Relaxed structures: Sr2FeH6

Films of Sr2FeH6 with (111) faces were cut to different thicknesses. Each has the bulk's composition, and bare surfaces. The in-plane lattice was held at the bulk's, and all atoms relaxed.

The (111) surface of Sr2FeH6 (Fm-3m), 4.3 Å film, relaxed in PBE (Quantum ESPRESSO) (doubtful):
9
Lattice="5.2622 0 0 -2.6311 4.5572 0 0 0 15.1497" pbc="T T F"
Sr 0 0 6.583
H 2.631 0.182 6.638
H 1.473 2.188 6.638
H 3.789 2.188 6.638
Fe 2.631 1.519 7.575
H 1.473 0.851 8.511
H 3.789 0.851 8.511
H 2.631 2.856 8.511
Sr 0 3.038 8.566

The (111) surface of Sr2FeH6 (Fm-3m), 4.3 Å film, relaxed in PBEsol (GPAW) (doubtful):
9
Lattice="5.1972 0 0 -2.5986 4.5009 0 0 0 15.1497" pbc="T T F"
Sr 0 0 6.578
H 2.599 0.175 6.643
H 1.451 2.163 6.643
H 3.747 2.163 6.643
Fe 2.599 1.5 7.575
H 1.451 0.837 8.507
H 3.747 0.837 8.507
H 2.599 2.826 8.507
Sr 0 3.001 8.572

The (111) surface of Sr2FeH6 (Fm-3m), 8.6 Å film, relaxed in PBE (Quantum ESPRESSO) (doubtful):
18
Lattice="5.2622 0 0 -2.6311 4.5572 0 0 0 19.449" pbc="T T F"
Sr 0 0 6.582
H 2.631 0.193 6.634
H 1.482 2.182 6.634
H 3.78 2.182 6.634
Fe 2.631 1.519 7.571
H 1.48 0.854 8.505
H 3.783 0.854 8.505
H 2.631 2.849 8.505
Sr 0 3.038 8.646
Sr 2.631 1.519 10.803
H 0 1.708 10.944
H -1.152 3.703 10.944
H 1.152 3.703 10.944
Fe 0 3.038 11.878
H -1.149 2.375 12.815
H 1.149 2.375 12.815
H 0 4.365 12.815
Sr 0 0 12.867

The (111) surface of Sr2FeH6 (Fm-3m), 8.6 Å film, relaxed in PBEsol (GPAW) (doubtful):
18
Lattice="5.1972 0 0 -2.5986 4.5009 0 0 0 19.449" pbc="T T F"
Sr 0 0 6.6
H 2.599 0.185 6.659
H 1.46 2.158 6.659
H 3.738 2.158 6.659
Fe 2.599 1.5 7.593
H 1.453 0.839 8.521
H 3.744 0.839 8.521
H 2.599 2.823 8.521
Sr 0 3.001 8.66
Sr 2.599 1.5 10.789
H 0 1.678 10.928
H -1.145 3.662 10.928
H 1.145 3.662 10.928
Fe 0 3.001 11.856
Sr 0 0 12.849
H -1.139 2.343 12.79
H 1.139 2.343 12.79
H 0 4.316 12.79

The (111) surface of Sr2FeH6 (Fm-3m), 12.9 Å film, relaxed in PBE (Quantum ESPRESSO) (doubtful):
27
Lattice="5.2622 0 0 -2.6311 4.5572 0 0 0 23.7483" pbc="T T F"
Sr 0 0 6.579
H 2.631 0.192 6.632
H 1.482 2.182 6.632
H 3.78 2.182 6.632
Fe 2.631 1.519 7.568
H 1.48 0.854 8.502
H 3.782 0.854 8.502
H 2.631 2.849 8.502
Sr 0 3.038 8.645
Sr 2.631 1.519 10.799
H 0 1.718 10.94
H -1.144 3.698 10.94
H 1.144 3.698 10.94
Fe 0 3.038 11.874
H -1.144 2.378 12.808
H 1.144 2.378 12.808
H 0 4.359 12.808
Sr 0 0 12.95
Sr 0 3.038 15.104
H 1.151 0.665 15.246
H 4.111 0.665 15.246
H 2.631 3.228 15.246
Fe 0 0 16.181
H 0 1.327 17.117
H -1.482 3.894 17.117
H 1.482 3.894 17.117
Sr 2.631 1.519 17.17

The (111) surface of Sr2FeH6 (Fm-3m), 12.9 Å film, relaxed in PBEsol (GPAW) (doubtful):
27
Lattice="5.1972 0 0 -2.5986 4.5009 0 0 0 23.7483" pbc="T T F"
Sr 0 0 6.622
H 2.599 0.185 6.681
H 1.46 2.158 6.681
H 3.737 2.158 6.681
Fe 2.599 1.5 7.615
H 1.453 0.839 8.543
H 3.744 0.839 8.543
H 2.599 2.823 8.543
Sr 0 3.001 8.682
Sr 2.599 1.5 10.809
H 0 1.687 10.945
H -1.137 3.657 10.945
H 1.137 3.657 10.945
Fe 0 3.001 11.874
H -1.137 2.344 12.803
H 1.137 2.344 12.803
H 0 4.314 12.803
Sr 0 0 12.939
Sr 0 3.001 15.067
H 1.145 0.661 15.205
H 4.052 0.661 15.205
H 2.599 3.179 15.205
Fe 0 0 16.133
H 0 1.315 17.067
Sr 2.599 1.5 17.127
H -1.46 3.843 17.067
H 1.46 3.843 17.067

The (111) surface of Sr2FeH6 (Fm-3m), 17.2 Å film, relaxed in PBE (Quantum ESPRESSO) (doubtful):
36
Lattice="5.2622 0 0 -2.6311 4.5572 0 0 0 28.0477" pbc="T T F"
Sr 0 0 6.581
H 2.631 0.193 6.635
H 1.482 2.182 6.635
H 3.78 2.182 6.635
Fe 2.631 1.519 7.571
H 1.48 0.854 8.505
H 3.783 0.854 8.505
H 2.631 2.849 8.505
Sr 0 3.038 8.647
Sr 2.631 1.519 10.8
H 0 1.718 10.94
H -1.144 3.698 10.94
H 1.144 3.698 10.94
Fe 0 3.038 11.874
H -1.143 2.378 12.808
H 1.143 2.378 12.808
H 0 4.358 12.808
Sr 0 0 12.949
Sr 0 3.038 15.098
H 1.143 0.66 15.24
H 4.119 0.66 15.24
H 2.631 3.237 15.24
Fe 0 0 16.174
H 0 1.32 17.108
H -1.488 3.897 17.108
H 1.488 3.897 17.108
Sr 2.631 1.519 17.248
Sr 0 0 19.401
H 2.631 0.189 19.543
H 1.48 2.184 19.543
H 3.783 2.184 19.543
Fe 2.631 1.519 20.477
H 1.482 0.856 21.413
H 3.78 0.856 21.413
H 2.631 2.845 21.413
Sr 0 3.038 21.466

The (111) surface of Sr2FeH6 (Fm-3m), 17.2 Å film, relaxed in PBEsol (GPAW) (doubtful):
36
Lattice="5.1972 0 0 -2.5986 4.5009 0 0 0 28.0477" pbc="T T F"
Sr 0 0 6.632
H 2.599 0.185 6.692
H 1.46 2.158 6.692
H 3.738 2.158 6.692
Fe 2.599 1.5 7.626
H 1.453 0.839 8.554
H 3.745 0.839 8.554
H 2.599 2.824 8.554
Sr 0 3.001 8.695
Sr 2.599 1.5 10.823
H 0 1.687 10.962
H -1.138 3.657 10.962
H 1.138 3.657 10.962
Fe 0 3.001 11.891
H -1.138 2.344 12.82
H 1.138 2.344 12.82
H 0 4.315 12.82
Sr 0 0 12.96
Sr 0 3.001 15.087
H 1.138 0.657 15.227
H 4.059 0.657 15.227
H 2.599 3.187 15.227
Fe 0 0 16.156
H 0 1.314 17.086
H -1.461 3.844 17.086
H 1.461 3.844 17.086
Sr 2.599 1.5 17.224
Sr 0 0 19.353
H 2.599 0.177 19.494
H 1.453 2.162 19.494
H 3.745 2.162 19.494
Fe 2.599 1.5 20.421
H 1.46 0.843 21.356
H 3.738 0.843 21.356
H 2.599 2.815 21.356
Sr 0 3.001 21.415
